Relaxed structures: Pb2TiNbO6

One point defect at a time was put into Pb2TiNbO6: O vacancy (next to 2 Nb); H interstitial. The perfect cell has 30 atoms. Its lattice was held, and the atoms relaxed.

A neutral H interstitial in Pb2TiNbO6 (P4/mmm), 30-atom cell, relaxed in PBEsol (VASP):
31
Lattice="-3.9842 -3.9842 0 0 0 -7.962 3.9842 -7.9683 0" pbc="T T T"
Nb 1.919 -9.899 -7.95
O 1.982 -7.905 -7.935
O -0.047 -5.948 -7.869
O -0.126 -1.958 -7.468
O -1.973 -5.901 -6
O 2.108 -5.859 -6.007
O 1.763 -9.949 -5.922
Pb 3.949 -7.994 -5.86
Pb -0.077 -7.827 -5.902
Pb -0.059 -3.948 -5.916
O 0.055 -5.957 -4.206
Ti -1.979 -5.92 -4.061
Ti 1.926 -9.897 -3.998
O -1.985 -7.901 -4.013
O 2.006 -7.914 -4.041
Ti 2 -5.907 -4.033
O -1.965 -3.926 -3.963
O 0.028 -1.897 -4.017
O -0.007 -9.891 -3.872
Pb 3.867 -7.928 -2.173
Pb -0.012 -7.815 -2.154
Pb -0.055 -3.95 -2.217
O -1.469 -5.937 -2.117
O 1.838 -5.953 -2.043
O -1.863 -1.894 -1.968
H 0.588 -1.852 -1.425
O -0.055 -9.856 -0.128
Nb -2.127 -5.912 -0.128
O -2.084 -3.931 -0.075
O 1.874 -3.908 -0.097
Nb 1.931 -5.906 -0.031
